Relaxed structures: YSc2AlN4

In YSc2AlN4, a fraction x of the Al atoms was replaced by Ga. Every composition used one cell of 16 atoms with 2 of these sites, and the atoms and the lattice relaxed.

Y2Sc4AlGaN8 (P1), relaxed in PBEsol (VASP):
16
Lattice="1.585 -0.7709 5.1742 6.3311 -0.0009 0.0022 -3.1668 5.6379 0.0213" pbc="T T T"
Ga 0.003 0.144 0.117
Al 3.165 0.153 0.108
N -1.55 4.845 1.172
N 1.551 4.846 1.162
N 3.163 1.834 1.264
N 0.003 1.879 1.296
Sc 1.585 1.031 2.624
Sc 4.747 1.03 2.619
Y 0 3.872 2.613
Y 3.166 3.874 2.597
N 1.588 2.772 3.873
N 4.745 2.764 3.864
N 3.203 0.113 3.977
N 6.294 0.113 3.962
Sc 3.167 2.013 5.156
Sc 6.332 2.007 5.157

YSc2GaN4 (P1), relaxed in r2SCAN (VASP):
16
Lattice="1.6008 -0.7637 5.2194 6.3922 -0.0015 0.0028 -3.1978 5.7186 0.0412" pbc="T T T"
Ga 0.005 0.176 0.134
Ga 3.201 0.175 0.135
N -1.597 4.912 1.204
N 1.599 4.911 1.206
N -0.001 1.905 1.304
N 3.195 1.904 1.305
Sc 1.598 1.054 2.646
Sc 4.794 1.054 2.648
Y 0 3.933 2.654
Y 3.196 3.933 2.655
N 1.598 2.791 3.894
N 4.795 2.791 3.896
N 3.194 0.133 3.991
N 6.39 0.132 3.992
Sc 3.197 2.054 5.2
Sc 6.393 2.053 5.202

YSc2GaN4 (P1), relaxed in PBEsol (VASP):
16
Lattice="1.5918 -0.7606 5.1808 6.3599 -0.0011 0.0017 -3.1813 5.674 0.0382" pbc="T T T"
Ga 0.002 0.159 0.124
Ga 3.182 0.159 0.125
N -1.59 4.867 1.195
N 1.59 4.867 1.196
N 0 1.897 1.297
N 3.18 1.896 1.298
Sc 1.59 1.048 2.628
Sc 4.77 1.048 2.628
Y 0 3.903 2.629
Y 3.18 3.902 2.63
N 1.59 2.773 3.87
N 4.77 2.772 3.87
N 3.179 0.137 3.953
N 6.359 0.137 3.954
Sc 3.181 2.031 5.165
Sc 6.361 2.03 5.166
